Relaxed structures: SrCa2Te3

Films of SrCa2Te3 with (010) faces were cut to different thicknesses. Each has the bulk's composition, and bare surfaces. The in-plane lattice was held at the bulk's, and all atoms relaxed.

SrCa2Te3 (Immm), relaxed in r2SCAN+D3(BJ)-ATM:
{"group": "Immm", "cell": {"a": 4.558, "b": 6.471, "c": 13.688}, "sites": [["Ca", "4i", 0, 0, 0.3343], ["Sr", "2a", 0, 0, 0], ["Te", "2d", 0, 0.5, 0], ["Te", "4j", 0, 0.5, 0.3263]]}

The (010) surface of SrCa2Te3 (Immm), 6.4 Å film, relaxed in HSE06:
12
Lattice="13.7549 0 0 0 4.5811 0 0 0 16.2106" pbc="T T F"
Te 4.467 0 6.34
Te 9.288 0 6.34
Te 0 0 6.439
Sr 6.877 2.291 6.502
Ca 2.251 2.291 6.73
Ca 11.504 2.291 6.73
Ca 4.627 0 9.481
Ca 9.128 0 9.481
Sr 0 0 9.708
Te 6.877 2.291 9.772
Te 2.411 2.291 9.871
Te 11.344 2.291 9.871

The (010) surface of SrCa2Te3 (Immm), 6.4 Å film, relaxed in PBEsol:
12
Lattice="13.5694 0 0 0 4.5204 0 0 0 16.2106" pbc="T T F"
Te 4.403 0 6.361
Te 9.167 0 6.361
Te 0 0 6.463
Sr 6.785 2.26 6.511
Ca 2.218 2.26 6.745
Ca 11.352 2.26 6.745
Ca 4.567 0 9.466
Ca 9.002 0 9.466
Sr 0 0 9.7
Te 6.785 2.26 9.748
Te 2.382 2.26 9.85
Te 11.187 2.26 9.85

The (010) surface of SrCa2Te3 (Immm), 6.4 Å film, relaxed in r2SCAN:
12
Lattice="13.7651 0 0 0 4.584 0 0 0 16.2106" pbc="T T F"
Te 4.467 0 6.344
Te 9.298 0 6.344
Te 0 0 6.444
Sr 6.883 2.292 6.491
Ca 2.25 2.292 6.726
Ca 11.515 2.292 6.726
Ca 4.632 0 9.484
Ca 9.133 0 9.484
Sr 0 0 9.72
Te 6.883 2.292 9.767
Te 2.415 2.292 9.867
Te 11.35 2.292 9.867

The (010) surface of SrCa2Te3 (Immm), 6.4 Å film, relaxed in r2SCAN+D3(BJ)-ATM:
12
Lattice="13.6876 0 0 0 4.5578 0 0 0 16.2106" pbc="T T F"
Te 4.44 0 6.344
Te 9.247 0 6.344
Te 0 0 6.449
Sr 6.844 2.279 6.488
Ca 2.236 2.279 6.729
Ca 11.452 2.279 6.729
Ca 4.608 0 9.481
Ca 9.08 0 9.481
Sr 0 0 9.723
Te 6.844 2.279 9.761
Te 2.403 2.279 9.867
Te 11.284 2.279 9.867

The (010) surface of SrCa2Te3 (Immm), 9.6 Å film, relaxed in HSE06:
18
Lattice="13.7549 0 0 0 4.5811 0 0 0 19.4212" pbc="T T F"
Te 0 0 6.358
Te 4.479 0 6.436
Te 9.276 0 6.436
Sr 6.877 2.291 6.483
Ca 2.256 2.291 6.605
Ca 11.499 2.291 6.605
Sr 0 0 9.711
Ca 4.607 0 9.711
Ca 9.148 0 9.711
Te 2.38 2.291 9.711
Te 6.877 2.291 9.711
Te 11.374 2.291 9.711
Ca 2.256 2.291 12.817
Ca 11.499 2.291 12.817
Sr 6.877 2.291 12.938
Te 4.479 0 12.985
Te 9.276 0 12.985
Te 0 0 13.063

The (010) surface of SrCa2Te3 (Immm), 9.6 Å film, relaxed in PBEsol:
18
Lattice="13.5694 0 0 0 4.5204 0 0 0 19.4212" pbc="T T F"
Te 0 0 6.4
Te 4.415 0 6.485
Te 9.154 0 6.485
Sr 6.785 2.26 6.518
Ca 2.222 2.26 6.642
Ca 11.348 2.26 6.642
Sr 0 0 9.711
Ca 4.549 0 9.711
Ca 9.021 0 9.711
Te 2.353 2.26 9.711
Te 6.785 2.26 9.711
Te 11.216 2.26 9.711
Ca 2.222 2.26 12.779
Ca 11.348 2.26 12.779
Te 4.415 0 12.937
Te 9.154 0 12.937
Sr 6.785 2.26 12.903
Te 0 0 13.021

The (010) surface of SrCa2Te3 (Immm), 9.6 Å film, relaxed in r2SCAN:
18
Lattice="13.7651 0 0 0 4.584 0 0 0 19.4212" pbc="T T F"
Te 0 0 6.358
Te 4.479 0 6.435
Te 9.286 0 6.435
Sr 6.883 2.292 6.476
Ca 2.257 2.292 6.603
Ca 11.508 2.292 6.603
Sr 0 0 9.711
Ca 4.612 0 9.711
Ca 9.153 0 9.711
Te 2.384 2.292 9.711
Te 6.883 2.292 9.711
Te 11.381 2.292 9.711
Ca 2.257 2.292 12.818
Ca 11.508 2.292 12.818
Sr 6.883 2.292 12.946
Te 4.479 0 12.986
Te 9.286 0 12.986
Te 0 0 13.063

The (010) surface of SrCa2Te3 (Immm), 9.6 Å film, relaxed in r2SCAN+D3(BJ)-ATM:
18
Lattice="13.6876 0 0 0 4.5578 0 0 0 19.4212" pbc="T T F"
Te 0 0 6.368
Te 4.453 0 6.446
Te 9.234 0 6.446
Sr 6.844 2.279 6.482
Ca 2.242 2.279 6.612
Ca 11.445 2.279 6.612
Sr 0 0 9.711
Ca 4.588 0 9.711
Ca 9.1 0 9.711
Te 2.372 2.279 9.711
Te 6.844 2.279 9.711
Te 11.316 2.279 9.711
Ca 2.242 2.279 12.81
Ca 11.445 2.279 12.81
Sr 6.844 2.279 12.939
Te 4.453 0 12.975
Te 9.234 0 12.975
Te 0 0 13.054

The (010) surface of SrCa2Te3 (Immm), 12.8 Å film, relaxed in HSE06:
24
Lattice="13.7549 0 0 0 4.5811 0 0 0 22.6318" pbc="T T F"
Te 0 0 6.347
Te 4.472 0 6.387
Te 9.283 0 6.387
Sr 6.877 2.291 6.447
Ca 2.253 2.291 6.636
Ca 11.502 2.291 6.636
Ca 4.604 0 9.619
Ca 9.151 0 9.619
Sr 0 0 9.668
Te 6.877 2.291 9.672
Te 2.383 2.291 9.763
Te 11.372 2.291 9.763
Te 4.495 0 12.868
Te 9.26 0 12.868
Te 0 0 12.959
Ca 2.274 2.291 13.012
Sr 6.877 2.291 12.963
Ca 11.481 2.291 13.012
Ca 4.625 0 15.995
Ca 9.13 0 15.995
Sr 0 0 16.184
Te 2.405 2.291 16.245
Te 11.35 2.291 16.245
Te 6.877 2.291 16.284

The (010) surface of SrCa2Te3 (Immm), 12.8 Å film, relaxed in PBEsol:
24
Lattice="13.5694 0 0 0 4.5204 0 0 0 22.6318" pbc="T T F"
Te 0 0 6.411
Te 4.408 0 6.455
Te 9.161 0 6.455
Sr 6.785 2.26 6.5
Ca 2.219 2.26 6.698
Ca 11.35 2.26 6.698
Ca 4.547 0 9.644
Ca 9.023 0 9.644
Sr 0 0 9.693
Te 6.785 2.26 9.691
Te 2.355 2.26 9.79
Te 11.214 2.26 9.79
Te 4.43 0 12.842
Te 9.14 0 12.842
Te 0 0 12.941
Sr 6.785 2.26 12.939
Ca 2.238 2.26 12.988
Ca 11.331 2.26 12.988
Ca 4.565 0 15.933
Ca 9.004 0 15.933
Sr 0 0 16.132
Te 2.377 2.26 16.177
Te 6.785 2.26 16.221
Te 11.193 2.26 16.177

The (010) surface of SrCa2Te3 (Immm), 12.8 Å film, relaxed in r2SCAN:
24
Lattice="13.7651 0 0 0 4.584 0 0 0 22.6318" pbc="T T F"
Te 0 0 6.347
Te 4.473 0 6.387
Te 9.292 0 6.387
Sr 6.883 2.292 6.436
Ca 2.254 2.292 6.631
Ca 11.512 2.292 6.631
Ca 4.608 0 9.622
Ca 9.157 0 9.622
Sr 0 0 9.67
Te 6.883 2.292 9.668
Te 2.387 2.292 9.759
Te 11.379 2.292 9.759
Te 4.496 0 12.873
Te 9.269 0 12.873
Te 0 0 12.963
Ca 2.274 2.292 13.01
Sr 6.883 2.292 12.962
Ca 11.491 2.292 13.01
Ca 4.629 0 16
Ca 9.136 0 16
Sr 0 0 16.196
Te 2.41 2.292 16.244
Te 11.355 2.292 16.244
Te 6.883 2.292 16.285

The (010) surface of SrCa2Te3 (Immm), 12.8 Å film, relaxed in r2SCAN+D3(BJ)-ATM:
24
Lattice="13.6876 0 0 0 4.5578 0 0 0 22.6318" pbc="T T F"
Te 0 0 6.366
Te 4.446 0 6.407
Te 9.241 0 6.407
Sr 6.844 2.279 6.45
Ca 2.239 2.279 6.651
Ca 11.448 2.279 6.651
Ca 4.584 0 9.631
Ca 9.103 0 9.631
Sr 0 0 9.679
Te 6.844 2.279 9.675
Te 2.374 2.279 9.77
Te 11.314 2.279 9.77
Te 4.47 0 12.862
Te 9.217 0 12.862
Te 0 0 12.957
Ca 2.259 2.279 13
Sr 6.844 2.279 12.952
Ca 11.428 2.279 13
Ca 4.604 0 15.981
Ca 9.083 0 15.981
Sr 0 0 16.182
Te 2.397 2.279 16.225
Te 11.29 2.279 16.225
Te 6.844 2.279 16.266

The (010) surface of SrCa2Te3 (Immm), 16.1 Å film, relaxed in HSE06:
30
Lattice="13.7549 0 0 0 4.5811 0 0 0 25.8425" pbc="T T F"
Te 0 0 6.314
Te 4.476 0 6.384
Te 9.279 0 6.384
Sr 6.877 2.291 6.431
Ca 2.258 2.291 6.598
Ca 11.497 2.291 6.598
Sr 0 0 9.636
Ca 4.606 0 9.637
Ca 9.149 0 9.637
Te 2.386 2.291 9.719
Te 6.877 2.291 9.654
Te 11.369 2.291 9.719
Te 0 0 12.921
Te 4.495 0 12.921
Te 9.26 0 12.921
Ca 2.279 2.291 12.921
Sr 6.877 2.291 12.921
Ca 11.476 2.291 12.921
Te 2.386 2.291 16.123
Te 11.369 2.291 16.123
Sr 0 0 16.206
Ca 4.606 0 16.206
Ca 9.149 0 16.206
Te 6.877 2.291 16.188
Ca 2.258 2.291 19.244
Ca 11.497 2.291 19.244
Sr 6.877 2.291 19.411
Te 0 0 19.529
Te 4.476 0 19.459
Te 9.279 0 19.459

The (010) surface of SrCa2Te3 (Immm), 16.1 Å film, relaxed in PBEsol:
30
Lattice="13.5694 0 0 0 4.5204 0 0 0 25.8425" pbc="T T F"
Te 0 0 6.395
Te 4.412 0 6.477
Te 9.157 0 6.477
Sr 6.785 2.26 6.507
Ca 2.224 2.26 6.68
Ca 11.345 2.26 6.68
Sr 0 0 9.677
Ca 4.548 0 9.686
Ca 9.022 0 9.686
Te 6.785 2.26 9.694
Te 2.357 2.26 9.765
Te 11.212 2.26 9.765
Te 0 0 12.921
Te 4.43 0 12.921
Te 9.139 0 12.921
Ca 2.242 2.26 12.921
Sr 6.785 2.26 12.921
Ca 11.328 2.26 12.921
Te 2.357 2.26 16.078
Te 6.785 2.26 16.148
Te 11.212 2.26 16.078
Sr 0 0 16.165
Ca 4.548 0 16.156
Ca 9.022 0 16.156
Ca 2.224 2.26 19.163
Ca 11.345 2.26 19.163
Sr 6.785 2.26 19.336
Te 0 0 19.448
Te 4.412 0 19.365
Te 9.157 0 19.365

The (010) surface of SrCa2Te3 (Immm), 16.1 Å film, relaxed in r2SCAN:
30
Lattice="13.7651 0 0 0 4.584 0 0 0 25.8425" pbc="T T F"
Te 0 0 6.311
Te 4.476 0 6.382
Te 9.289 0 6.382
Sr 6.883 2.292 6.42
Ca 2.259 2.292 6.593
Ca 11.507 2.292 6.593
Sr 0 0 9.635
Ca 4.61 0 9.636
Ca 9.155 0 9.636
Te 6.883 2.292 9.65
Te 2.389 2.292 9.716
Te 11.376 2.292 9.716
Te 0 0 12.921
Te 4.497 0 12.921
Te 9.269 0 12.921
Ca 2.28 2.292 12.921
Sr 6.883 2.292 12.921
Ca 11.485 2.292 12.921
Te 2.389 2.292 16.127
Te 11.376 2.292 16.127
Sr 0 0 16.208
Ca 4.61 0 16.207
Ca 9.155 0 16.207
Te 6.883 2.292 16.193
Ca 2.259 2.292 19.249
Ca 11.507 2.292 19.249
Sr 6.883 2.292 19.423
Te 0 0 19.531
Te 4.476 0 19.461
Te 9.289 0 19.461

The (010) surface of SrCa2Te3 (Immm), 16.1 Å film, relaxed in r2SCAN+D3(BJ)-ATM:
30
Lattice="13.6876 0 0 0 4.5578 0 0 0 25.8425" pbc="T T F"
Te 0 0 6.337
Te 4.45 0 6.412
Te 9.238 0 6.412
Sr 6.844 2.279 6.443
Ca 2.244 2.279 6.621
Ca 11.443 2.279 6.621
Sr 0 0 9.651
Ca 4.586 0 9.656
Ca 9.102 0 9.656
Te 2.376 2.279 9.734
Te 6.844 2.279 9.665
Te 11.311 2.279 9.734
Te 0 0 12.921
Te 4.471 0 12.921
Te 9.217 0 12.921
Ca 2.265 2.279 12.921
Sr 6.844 2.279 12.921
Ca 11.423 2.279 12.921
Te 2.376 2.279 16.108
Te 11.311 2.279 16.108
Sr 0 0 16.191
Ca 4.586 0 16.186
Ca 9.102 0 16.186
Te 6.844 2.279 16.177
Ca 2.244 2.279 19.222
Ca 11.443 2.279 19.222
Te 4.45 0 19.431
Te 9.238 0 19.431
Sr 6.844 2.279 19.399
Te 0 0 19.505
